Relaxed structures: Li4ZnN2

Films of Li4ZnN2 with (11-20) faces were cut to different thicknesses. Each has the bulk's composition, and bare surfaces. Indices refer to the conventional cell of the ordered crystal (R-3m). The in-plane lattice was held at the bulk's, and all atoms relaxed.

Li4ZnN2 (R-3m), relaxed in HSE06 (VASP):
{"group": "R-3m", "cell": {"a": 3.597, "c": 19.121}, "sites": [["Li", "6c", 0, 0, 0.2015], ["Li", "6c", 0, 0, 0.4203], ["N", "6c", 0, 0, 0.0961], ["Zn", "3a", 0, 0, 0]]}

The (11-20) surface of Li4ZnN2 (R-3m), 3.6 Å film, relaxed in HSE06 (VASP):
14
Lattice="6.7025 0.0141 0 -1.9435 5.9204 0 0 0 14.8018" pbc="T T F"
Li 4.678 0.74 6.447
Li 0.081 5.195 6.447
Li 2.084 1.913 6.528
Li 2.675 4.021 6.528
Zn -0.972 2.96 6.748
N 3.97 2.476 6.86
N 0.789 3.458 6.86
N 1.761 0.498 7.941
N 2.998 5.437 7.941
Zn 0 0 8.053
Li 3.646 1.061 8.274
Li 1.113 4.873 8.274
Li 1.053 2.235 8.354
Li 3.706 3.7 8.354

The (11-20) surface of Li4ZnN2 (R-3m), 3.6 Å film, relaxed in PBEsol (VASP):
14
Lattice="6.6704 -0.0001 0 -1.9467 5.9303 0 0 0 14.8018" pbc="T T F"
Li 4.675 0.747 6.412
Li 0.049 5.183 6.412
Li 2.06 1.905 6.529
Li 2.664 4.025 6.529
Zn -0.973 2.965 6.802
N 3.94 2.48 6.876
N 0.783 3.45 6.876
N 1.757 0.485 7.926
N 2.967 5.445 7.926
Zn 0 0 8
Li 3.637 1.06 8.272
Li 1.086 4.87 8.272
Li 1.022 2.218 8.39
Li 3.702 3.712 8.39

The (11-20) surface of Li4ZnN2 (R-3m), 3.6 Å film, relaxed in r2SCAN (VASP):
14
Lattice="6.6909 0.0083 0 -1.9452 5.9257 0 0 0 14.8018" pbc="T T F"
Li 4.694 0.737 6.423
Li 0.051 5.197 6.423
Li 2.066 1.915 6.534
Li 2.68 4.019 6.534
Zn -0.973 2.963 6.761
N 3.96 2.473 6.861
N 0.786 3.461 6.861
N 1.759 0.498 7.94
N 2.987 5.436 7.94
Zn 0 0 8.041
Li 3.652 1.056 8.268
Li 1.094 4.878 8.268
Li 1.024 2.234 8.379
Li 3.722 3.7 8.379

The (11-20) surface of Li4ZnN2 (R-3m), 5.4 Å film, relaxed in HSE06 (VASP):
21
Lattice="6.7025 0.0141 0 -1.9435 5.9204 0 0 0 16.6035" pbc="T T F"
Zn -0.972 2.96 6.325
Li 2.034 1.963 6.42
Li 2.725 3.972 6.42
N 3.984 2.408 6.584
N 0.775 3.527 6.584
Li 4.699 0.643 6.668
Li 0.06 5.292 6.668
Zn 0 0 8.302
N 1.725 0.566 8.302
Li 3.477 1.36 8.302
Li 0.762 2.454 8.302
Li 3.997 3.48 8.302
Li 1.282 4.574 8.302
N 3.034 5.369 8.302
Li 4.699 0.643 9.935
Li 0.06 5.292 9.935
N 3.984 2.408 10.019
N 0.775 3.527 10.019
Li 2.034 1.963 10.184
Li 2.725 3.972 10.184
Zn -0.972 2.96 10.279

The (11-20) surface of Li4ZnN2 (R-3m), 5.4 Å film, relaxed in PBEsol (VASP):
21
Lattice="6.6704 -0.0001 0 -1.9467 5.9303 0 0 0 16.6035" pbc="T T F"
Li 2.017 1.948 6.423
Zn -0.973 2.965 6.353
Li 2.706 3.982 6.423
Li 4.717 0.637 6.633
N 3.959 2.402 6.585
N 0.765 3.528 6.585
Li 0.007 5.293 6.633
Zn 0 0 8.302
N 1.724 0.555 8.302
Li 3.493 1.332 8.302
Li 0.726 2.442 8.302
Li 3.997 3.488 8.302
Li 1.231 4.598 8.302
N 3 5.375 8.302
Li 4.717 0.637 9.97
N 3.959 2.402 10.019
N 0.765 3.528 10.019
Li 0.007 5.293 9.97
Li 2.017 1.948 10.18
Li 2.706 3.982 10.18
Zn -0.973 2.965 10.25

The (11-20) surface of Li4ZnN2 (R-3m), 5.4 Å film, relaxed in r2SCAN (VASP):
21
Lattice="6.6909 0.0083 0 -1.9452 5.9257 0 0 0 16.6035" pbc="T T F"
Zn -0.973 2.963 6.349
Li 2.024 1.952 6.434
Li 2.722 3.982 6.434
Li 4.733 0.633 6.618
N 3.976 2.401 6.589
N 0.77 3.533 6.589
Li 0.013 5.301 6.618
Zn 0 0 8.302
N 1.73 0.559 8.302
Li 3.521 1.318 8.302
Li 0.734 2.449 8.302
Li 4.012 3.485 8.302
Li 1.224 4.616 8.302
N 3.016 5.375 8.302
Li 4.733 0.633 9.985
N 3.976 2.401 10.015
N 0.77 3.533 10.015
Li 0.013 5.301 9.985
Li 2.024 1.952 10.17
Li 2.722 3.982 10.17
Zn -0.973 2.963 10.255

The (11-20) surface of Li4ZnN2 (R-3m), 7.2 Å film, relaxed in HSE06 (VASP):
28
Lattice="6.7025 0.0141 0 -1.9435 5.9204 0 0 0 18.4053" pbc="T T F"
Zn -0.972 2.96 6.447
Li 4.665 0.643 6.53
Li 2.042 1.944 6.549
Li 2.717 3.99 6.549
Li 0.094 5.292 6.53
N 3.989 2.411 6.676
N 0.77 3.523 6.676
Zn 0 0 8.131
N 1.744 0.56 8.168
N 3.015 5.374 8.168
Li 3.617 1.224 8.315
Li 1.142 4.711 8.315
Li 0.82 2.471 8.376
Li 3.939 3.463 8.376
Li 4.91 0.503 10.03
Li -0.151 5.431 10.03
Li 2.113 1.751 10.09
Li 2.646 4.184 10.09
N 3.987 2.414 10.237
N 0.772 3.521 10.237
Zn -0.972 2.96 10.274
N 1.742 0.563 11.729
N 3.018 5.371 11.729
Li 3.688 1.03 11.856
Li 1.066 2.332 11.876
Li 3.693 3.603 11.876
Li 1.071 4.904 11.856
Zn 0 0 11.958

The (11-20) surface of Li4ZnN2 (R-3m), 7.2 Å film, relaxed in PBEsol (VASP):
28
Lattice="6.6704 -0.0001 0 -1.9467 5.9303 0 0 0 18.4053" pbc="T T F"
Li 4.677 0.636 6.5
Li 2.02 1.935 6.547
Zn -0.973 2.965 6.476
Li 2.704 3.995 6.547
Li 0.046 5.294 6.5
N 3.964 2.404 6.677
N 0.76 3.526 6.677
Zn 0 0 8.123
N 1.735 0.559 8.163
N 2.988 5.372 8.163
Li 3.605 1.214 8.31
Li 1.119 4.716 8.31
Li 0.77 2.46 8.382
Li 3.953 3.47 8.382
Li 4.927 0.505 10.023
Li -0.203 5.425 10.023
Li 2.092 1.751 10.095
Li 2.631 4.179 10.095
N 3.962 2.406 10.242
N 0.762 3.524 10.242
Zn -0.973 2.965 10.282
N 1.733 0.561 11.728
N 2.99 5.369 11.728
Zn 0 0 11.93
Li 3.677 1.03 11.858
Li 1.02 2.329 11.905
Li 3.704 3.601 11.905
Li 1.046 4.9 11.858

The (11-20) surface of Li4ZnN2 (R-3m), 7.2 Å film, relaxed in r2SCAN (VASP):
28
Lattice="6.6909 0.0083 0 -1.9452 5.9257 0 0 0 18.4053" pbc="T T F"
Li 4.686 0.633 6.515
Zn -0.973 2.963 6.459
Li 0.059 5.301 6.515
Li 2.037 1.938 6.552
Li 2.709 3.996 6.552
N 3.981 2.406 6.681
N 0.765 3.528 6.681
Zn 0 0 8.127
N 1.74 0.564 8.176
N 3.005 5.37 8.176
Li 3.615 1.219 8.324
Li 1.13 4.715 8.324
Li 0.775 2.462 8.377
Li 3.971 3.472 8.377
Li 4.944 0.51 10.028
Li -0.198 5.424 10.028
Li 2.103 1.753 10.082
Li 2.643 4.181 10.082
N 3.978 2.407 10.229
N 0.768 3.527 10.229
Zn -0.973 2.963 10.278
N 1.738 0.566 11.724
N 3.008 5.368 11.724
Zn 0 0 11.946
Li 3.682 1.033 11.854
Li 1.032 2.338 11.89
Li 3.714 3.596 11.89
Li 1.064 4.901 11.854

The (11-20) surface of Li4ZnN2 (R-3m), 9.0 Å film, relaxed in HSE06 (VASP):
35
Lattice="6.7025 0.0141 0 -1.9435 5.9204 0 0 0 20.207" pbc="T T F"
Zn -0.972 2.96 6.395
Li 2.068 1.94 6.494
Li 2.691 3.994 6.494
Li 4.688 0.643 6.576
N 3.988 2.407 6.627
N 0.771 3.527 6.627
Li 0.071 5.291 6.576
Zn 0 0 8.21
N 1.741 0.564 8.228
N 3.019 5.37 8.228
Li 3.617 1.245 8.348
Li 0.858 2.472 8.303
Li 3.902 3.463 8.303
Li 1.142 4.689 8.348
Li 4.852 0.481 10.104
Li 2.056 1.818 10.104
N 3.98 2.404 10.104
Zn -0.972 2.96 10.104
N 0.779 3.53 10.104
Li 2.703 4.117 10.104
Li -0.093 5.454 10.104
Li 3.617 1.245 11.859
Li 0.858 2.472 11.904
Li 3.902 3.463 11.904
Li 1.142 4.689 11.859
Zn 0 0 11.997
N 1.741 0.564 11.979
N 3.019 5.37 11.979
Li 4.688 0.643 13.631
N 3.988 2.407 13.58
N 0.771 3.527 13.58
Li 0.071 5.291 13.631
Li 2.068 1.94 13.713
Li 2.691 3.994 13.713
Zn -0.972 2.96 13.812

The (11-20) surface of Li4ZnN2 (R-3m), 9.0 Å film, relaxed in PBEsol (VASP):
35
Lattice="6.6704 -0.0001 0 -1.9467 5.9303 0 0 0 20.207" pbc="T T F"
Zn -0.973 2.965 6.42
Li 2.039 1.931 6.479
Li 2.685 3.999 6.479
Li 4.696 0.632 6.552
N 3.961 2.399 6.623
N 0.762 3.531 6.623
Li 0.028 5.298 6.552
Zn 0 0 8.214
N 1.733 0.562 8.225
N 2.99 5.368 8.225
Li 3.601 1.242 8.335
Li 0.814 2.459 8.304
Li 3.91 3.471 8.304
Li 1.122 4.689 8.335
Li 4.854 0.488 10.104
Li 2.039 1.806 10.104
N 3.955 2.398 10.104
Zn -0.973 2.965 10.104
N 0.769 3.532 10.104
Li 2.685 4.124 10.104
Li -0.13 5.442 10.104
Li 3.601 1.242 11.872
Li 0.814 2.459 11.903
Li 3.91 3.471 11.903
Li 1.122 4.689 11.872
Zn 0 0 11.993
N 1.733 0.562 11.982
N 2.99 5.368 11.982
N 3.961 2.399 13.584
N 0.762 3.531 13.584
Li 4.696 0.632 13.655
Li 2.039 1.931 13.728
Li 2.685 3.999 13.728
Li 0.028 5.298 13.655
Zn -0.973 2.965 13.787

The (11-20) surface of Li4ZnN2 (R-3m), 9.0 Å film, relaxed in r2SCAN (VASP):
35
Lattice="6.6909 0.0083 0 -1.9452 5.9257 0 0 0 20.207" pbc="T T F"
Zn -0.973 2.963 6.412
Li 2.05 1.937 6.48
Li 2.696 3.997 6.48
Li 4.709 0.632 6.569
N 3.977 2.402 6.631
N 0.768 3.532 6.631
Li 0.037 5.302 6.569
Zn 0 0 8.216
N 1.74 0.563 8.239
N 3.006 5.371 8.239
Li 0.828 2.453 8.307
Li 3.917 3.481 8.307
Li 3.622 1.244 8.354
Li 1.124 4.69 8.354
Li 4.887 0.49 10.104
Li 2.052 1.802 10.104
N 3.971 2.403 10.104
Zn -0.973 2.963 10.104
N 0.775 3.531 10.104
Li 2.694 4.132 10.104
Li -0.141 5.444 10.104
Li 3.622 1.244 11.853
Li 0.828 2.453 11.9
Li 3.917 3.481 11.9
Li 1.124 4.69 11.853
Zn 0 0 11.992
N 1.74 0.563 11.968
N 3.006 5.371 11.968
Li 4.709 0.632 13.638
N 3.977 2.402 13.576
N 0.768 3.532 13.576
Li 0.037 5.302 13.638
Li 2.05 1.937 13.727
Li 2.696 3.997 13.727
Zn -0.973 2.963 13.795
